Relaxed structures: Sc2AlNbO7

One point defect at a time was put into Sc2AlNbO7: O vacancy (site 2 of 5); O vacancy (site 4 of 5); Nb-on-Sc antisite. The perfect cell has 33 atoms. Its lattice was held, and the atoms relaxed.

Sc2AlNbO7 (Cm), relaxed in r2SCAN+D3(BJ)-ATM:
{"group": "Cm", "cell": {"a": 6.378, "b": 8.827, "c": 5.15, "beta": 100.44}, "sites": [["Al", "2a", 0.2466, 0.5, 0.6048], ["Nb", "2a", 0.2524, 0, 0.4019], ["O", "2a", 0.0692, 0.5, 0.2862], ["O", "2a", 0.4251, 0, 0.7464], ["O", "2a", 0.4926, 0.5, 0.4924], ["O", "4b", 0.2335, 0.1762, 0.2001], ["O", "4b", 0.2695, 0.3296, 0.7936], ["Sc", "4b", 0.004, 0.3095, 0.9904]]}

A neutral O vacancy (site 4 of 5) in Sc2AlNbO7 (Cm), 33-atom cell, relaxed in HSE06:
32
Lattice="-5.3799 0 -5.101 -4.1513 -4.4431 5.0447 -4.1513 4.4431 5.0447" pbc="T T T"
Al -4.155 0 -3.08
O -5.831 0 -2.528
Nb -7.561 0 -2.061
O -3.331 0 -1.465
O -7.619 -1.543 -1.032
O -7.619 1.543 -1.032
Sc -6.38 -2.749 0.042
Sc -6.38 2.749 0.042
O -8.233 -2.96 0.986
O -5.09 -1.497 1.007
O -5.09 1.497 1.007
O -8.233 2.96 0.986
O -9.286 0 1.246
O -2.925 0 1.28
Al -5.14 0 1.975
O -6.816 0 2.555
Nb -8.549 0 3.003
O -10.696 0 3.576
O -4.299 0 3.593
O -5.448 -2.856 3.979
O -8.617 -1.543 4.031
O -8.617 1.543 4.031
O -5.448 2.856 3.979
Sc -7.35 -2.75 5.082
Sc -4.187 -1.696 5.087
Sc -4.187 1.696 5.087
Sc -7.35 2.75 5.082
O -6.038 -1.516 6.077
O -6.038 1.516 6.077
Al -6.129 0 7.024
O -7.86 0 7.418
Nb -9.551 0 8.039

A neutral O vacancy (site 4 of 5) in Sc2AlNbO7 (Cm), 33-atom cell, relaxed in PBEsol:
32
Lattice="-5.3756 0 -5.121 -4.1285 -4.4287 5.0439 -4.1285 4.4287 5.0439" pbc="T T T"
Al -4.118 0 -3.096
O -5.814 0 -2.57
Nb -7.547 0 -2.082
O -3.33 0 -1.45
O -7.597 -1.552 -1.052
O -7.597 1.552 -1.052
Sc -6.36 -2.746 0.026
Sc -9.536 -1.694 -0.033
Sc -9.536 1.694 -0.033
Sc -6.36 2.746 0.026
O -8.209 -2.929 0.976
O -5.075 -1.52 1.006
O -5.075 1.52 1.006
O -8.209 2.929 0.976
O -9.31 0 1.237
O -2.973 0 1.29
Al -5.083 0 1.963
O -6.783 0 2.514
Nb -8.519 0 2.984
O -10.665 0 3.579
O -4.289 0 3.619
O -5.418 -2.839 3.97
O -8.58 -1.553 4.012
O -8.58 1.553 4.012
O -5.418 2.839 3.97
Sc -7.32 -2.739 5.074
Sc -7.32 2.739 5.074
O -6.01 -1.537 6.078
O -6.01 1.537 6.078
Al -6.065 0 7.018
O -7.819 0 7.381
Nb -9.508 0 8.025

A neutral O vacancy (site 4 of 5) in Sc2AlNbO7 (Cm), 33-atom cell, relaxed in r2SCAN:
32
Lattice="-5.4077 0 -5.1093 -4.167 -4.4298 5.0469 -4.167 4.4298 5.0469" pbc="T T T"
Al -4.175 0 -3.076
O -5.851 0 -2.53
Nb -7.596 0 -2.076
O -3.349 0 -1.466
O -7.662 -1.556 -1.048
O -7.662 1.556 -1.048
Sc -6.408 -2.742 0.038
Sc -9.607 -1.696 -0.022
Sc -6.408 2.742 0.038
O -8.268 -2.945 0.993
O -5.11 -1.501 1.019
O -5.11 1.501 1.019
O -8.268 2.945 0.993
O -9.323 0 1.229
O -2.937 0 1.269
Al -5.161 0 1.985
O -6.836 0 2.559
Nb -8.584 0 2.99
O -10.748 0 3.576
O -4.319 0 3.598
O -5.476 -2.833 3.969
O -8.661 -1.554 4.019
O -8.661 1.554 4.019
O -5.476 2.833 3.969
Sc -7.379 -2.736 5.081
Sc -4.2 1.696 5.088
Sc -7.379 2.736 5.081
O -6.058 -1.517 6.09
O -6.058 1.517 6.09
Al -6.155 0 7.039
O -7.89 0 7.411
Nb -9.593 0 8.029

A neutral O vacancy (site 4 of 5) in Sc2AlNbO7 (Cm), 33-atom cell, relaxed in r2SCAN+D3(BJ)-ATM:
32
Lattice="-5.4069 0 -5.1043 -4.1593 -4.4135 5.0344 -4.1593 4.4135 5.0344" pbc="T T T"
Al -4.173 0 -3.07
O -5.847 0 -2.528
Nb -7.591 0 -2.081
O -3.348 0 -1.462
O -7.657 -1.556 -1.056
O -7.657 1.556 -1.056
Sc -6.402 -2.732 0.034
Sc -6.402 2.732 0.034
O -8.259 -2.93 0.991
O -5.103 -1.501 1.019
O -5.103 1.501 1.019
O -8.259 2.93 0.991
O -9.315 0 1.217
O -2.935 0 1.263
Al -5.152 0 1.981
O -6.826 0 2.551
Nb -8.575 0 2.974
O -10.737 0 3.566
O -4.312 0 3.592
O -5.471 -2.818 3.95
O -8.654 -1.555 4
O -8.654 1.555 4
O -5.471 2.818 3.95
Sc -7.368 -2.723 5.065
Sc -4.192 -1.694 5.074
Sc -4.192 1.694 5.074
Sc -7.368 2.723 5.065
O -6.045 -1.517 6.079
O -6.045 1.517 6.079
Al -6.14 0 7.024
O -7.875 0 7.387
Nb -9.58 0 7.998

A neutral Nb-on-Sc antisite in Sc2AlNbO7 (Cm), 33-atom cell, spin-polarized, relaxed in HSE06:
33
Lattice="-5.3799 0 -5.101 -4.1513 -4.4431 5.0447 -4.1513 4.4431 5.0447" pbc="T T T"
Al -4.187 -0.013 -3.079
O -5.863 0.044 -2.562
Nb -7.589 0.026 -2.067
O -3.336 0.012 -1.485
O -7.66 -1.498 -1.04
O -7.663 1.57 -1.042
Nb -6.427 -2.824 0.015
Sc -9.569 1.704 0.008
Sc -6.379 2.745 0.019
O -8.254 -2.966 0.956
O -5.073 -1.568 1.012
O -5.108 1.468 0.967
O -8.263 2.948 0.997
O -9.321 0.003 1.249
O -3.005 -0.003 1.287
Al -5.106 -0.031 1.931
O -6.797 -0.05 2.478
Nb -8.51 0 2.98
O -10.652 0.017 3.567
O -4.337 0.009 3.591
O -5.454 -2.866 4.037
O -8.605 -1.543 4.01
O -8.567 1.567 3.954
O -5.43 2.911 4.062
Sc -7.373 -2.757 5.069
Sc -4.223 -1.648 5.066
Sc -7.36 2.752 5.074
O -6.086 -1.491 6.074
O -6.074 1.509 6.071
O -10.155 -0.082 6.317
Al -6.101 0.014 7.033
O -7.743 0.029 7.686
Nb -9.494 0.009 8.073

A neutral Nb-on-Sc antisite in Sc2AlNbO7 (Cm), 33-atom cell, spin-polarized, relaxed in PBEsol:
33
Lattice="-5.3756 0 -5.121 -4.1285 -4.4287 5.0439 -4.1285 4.4287 5.0439" pbc="T T T"
Al -4.145 -0.031 -3.094
O -5.843 0.063 -2.633
Nb -7.565 0.021 -2.095
O -3.338 0.018 -1.47
O -7.649 1.591 -1.083
O -7.544 -1.502 -1.022
Nb -6.393 -2.833 0.009
Sc -9.535 1.688 -0.019
Sc -6.36 2.726 -0.003
O -8.192 -2.952 0.938
O -5.1 -1.613 1.014
O -5.103 1.464 0.956
O -8.231 2.905 0.986
O -9.328 0.001 1.254
O -3.061 -0.03 1.289
Al -5.067 -0.045 1.93
O -6.766 -0.023 2.488
Nb -8.494 0.043 2.991
O -10.637 0.044 3.571
O -4.31 -0.026 3.616
O -8.596 1.685 3.878
O -5.409 -2.847 4.037
O -8.56 -1.511 4.033
O -5.409 2.873 4.049
Sc -7.32 2.748 5.049
Sc -7.339 -2.75 5.064
Sc -4.186 -1.648 5.072
O -6.039 -1.525 6.081
O -6.059 1.508 6.052
O -10.16 -0.059 6.293
Al -6.041 0.004 7.017
O -7.701 0.011 7.644
Nb -9.457 0.005 8.063

A neutral Nb-on-Sc antisite in Sc2AlNbO7 (Cm), 33-atom cell, spin-polarized, relaxed in r2SCAN:
33
Lattice="-5.4077 0 -5.1093 -4.167 -4.4298 5.0469 -4.167 4.4298 5.0469" pbc="T T T"
Al -4.223 -0.015 -3.07
O -5.898 0.04 -2.575
Nb -7.637 0.022 -2.08
O -3.355 0.009 -1.493
O -7.711 1.583 -1.059
O -7.695 -1.512 -1.039
Nb -6.453 -2.812 0.016
Sc -9.609 1.707 0.002
Sc -6.405 2.734 0.007
O -8.281 -2.958 0.966
O -5.104 -1.577 1.017
O -5.133 1.466 0.969
O -8.287 2.939 1.004
O -9.358 0.005 1.235
O -3.038 -0.009 1.279
Al -5.123 -0.034 1.934
O -6.815 -0.049 2.479
Nb -8.543 0.002 2.968
O -10.693 0.024 3.569
O -4.36 0.003 3.596
O -8.617 1.587 3.938
O -5.49 -2.837 4.03
O -8.647 -1.559 3.988
O -5.463 2.878 4.048
Sc -7.403 -2.743 5.067
Sc -4.243 -1.649 5.069
Sc -7.382 2.738 5.066
O -6.114 -1.488 6.093
O -6.097 1.511 6.088
O -10.144 -0.07 6.282
Al -6.129 0.016 7.054
O -7.757 0.038 7.731
Nb -9.533 0.01 8.065

A neutral Nb-on-Sc antisite in Sc2AlNbO7 (Cm), 33-atom cell, spin-polarized, relaxed in r2SCAN+D3(BJ)-ATM:
33
Lattice="-5.4069 0 -5.1043 -4.1593 -4.4135 5.0344 -4.1593 4.4135 5.0344" pbc="T T T"
Al -4.221 -0.015 -3.063
O -5.894 0.035 -2.572
Nb -7.633 0.019 -2.086
O -3.353 0.009 -1.491
O -7.696 -1.518 -1.052
O -7.706 1.58 -1.069
Nb -6.446 -2.796 0.012
Sc -9.6 1.703 -0.009
Sc -6.399 2.72 -0.001
O -8.273 -2.942 0.965
O -5.095 -1.578 1.02
O -5.127 1.461 0.966
O -8.274 2.926 0.998
O -9.347 0.005 1.222
O -3.032 -0.009 1.271
Al -5.117 -0.034 1.933
O -6.806 -0.047 2.474
Nb -8.536 0.005 2.953
O -10.679 0.024 3.556
O -4.353 0.004 3.589
O -8.613 1.594 3.915
O -5.487 -2.818 4.013
O -8.639 -1.558 3.968
O -5.459 2.859 4.027
Sc -7.37 2.726 5.048
Sc -7.393 -2.73 5.051
Sc -4.236 -1.648 5.059
O -6.104 -1.486 6.084
O -6.086 1.509 6.076
O -10.118 -0.067 6.255
Al -6.118 0.017 7.041
O -7.741 0.041 7.723
Nb -9.519 0.012 8.039
